Relaxed structures: ZrWGe4

Biaxial strain was applied to ZrWGe4 in the (001) plane. Positive strain is tensile. Indices refer to the conventional cell of the ordered crystal (P2). On the hexagonal axes of the simpler crystal in which Zr and W aren't told apart, (001) is of the type {10-10}. The atoms and the rest of the lattice relaxed, so that the only stress is the imposed one.

ZrWGe4 (P2), +0.5% biaxial strain in the (001) plane, relaxed in PBE (GPAW):
{"group": "P2", "cell": {"a": 6.905, "b": 5.052, "c": 8.701, "beta": 90.22}, "sites": [["Ge", "2e", 0.0067, 0.0078, 0.1622], ["Ge", "2e", 0.0134, 0.4983, 0.3285], ["Ge", "2e", 0.3293, 0.7483, 0.0829], ["Ge", "2e", 0.33, 0.2417, 0.9239], ["Ge", "2e", 0.3339, 0.7494, 0.4152], ["Ge", "2e", 0.3384, 0.2561, 0.5829], ["W", "1a", 0, 0.5048, 0], ["W", "2e", 0.3389, 0.2433, 0.2475], ["Zr", "1b", 0, 0.9995, 0.5], ["Zr", "2e", 0.3302, 0.753, 0.7501]]}

ZrWGe4 (P2), +1% biaxial strain in the (001) plane, relaxed in PBE (GPAW):
{"group": "P2", "cell": {"a": 6.94, "b": 5.077, "c": 8.68, "beta": 90.23}, "sites": [["Ge", "2e", 0.0067, 0.0081, 0.1623], ["Ge", "2e", 0.0137, 0.4984, 0.3282], ["Ge", "2e", 0.3288, 0.7481, 0.0832], ["Ge", "2e", 0.3301, 0.2415, 0.9241], ["Ge", "2e", 0.3337, 0.7495, 0.4151], ["Ge", "2e", 0.3386, 0.2561, 0.5828], ["W", "1a", 0, 0.5046, 0], ["W", "2e", 0.3386, 0.2431, 0.2476], ["Zr", "1b", 0, 0.9997, 0.5], ["Zr", "2e", 0.33, 0.753, 0.7501]]}

ZrWGe4 (P2), +1.5% biaxial strain in the (001) plane, relaxed in PBE (GPAW):
{"group": "P2", "cell": {"a": 6.974, "b": 5.102, "c": 8.66, "beta": 90.24}, "sites": [["Ge", "2e", 0.0067, 0.0085, 0.1624], ["Ge", "2e", 0.014, 0.4986, 0.3279], ["Ge", "2e", 0.3282, 0.7478, 0.0835], ["Ge", "2e", 0.3301, 0.2413, 0.9243], ["Ge", "2e", 0.3334, 0.7497, 0.4149], ["Ge", "2e", 0.3389, 0.2561, 0.5827], ["W", "1a", 0, 0.5044, 0], ["W", "2e", 0.3382, 0.2429, 0.2477], ["Zr", "1b", 0, 0.9999, 0.5], ["Zr", "2e", 0.3298, 0.753, 0.7502]]}

ZrWGe4 (P2), +1.5% biaxial strain in the (001) plane, other dimensions held, relaxed in PBE (GPAW):
{"group": "P2", "cell": {"a": 6.974, "b": 5.102, "c": 8.723, "beta": 90.21}, "sites": [["Ge", "2e", 0.0068, 0.0086, 0.1624], ["Ge", "2e", 0.0144, 0.4986, 0.3275], ["Ge", "2e", 0.3285, 0.7475, 0.0833], ["Ge", "2e", 0.3301, 0.2413, 0.9244], ["Ge", "2e", 0.3336, 0.7502, 0.4149], ["Ge", "2e", 0.339, 0.2559, 0.583], ["W", "1a", 0, 0.5044, 0], ["W", "2e", 0.3386, 0.2428, 0.2475], ["Zr", "1b", 0, 0.0001, 0.5], ["Zr", "2e", 0.33, 0.7529, 0.7502]]}
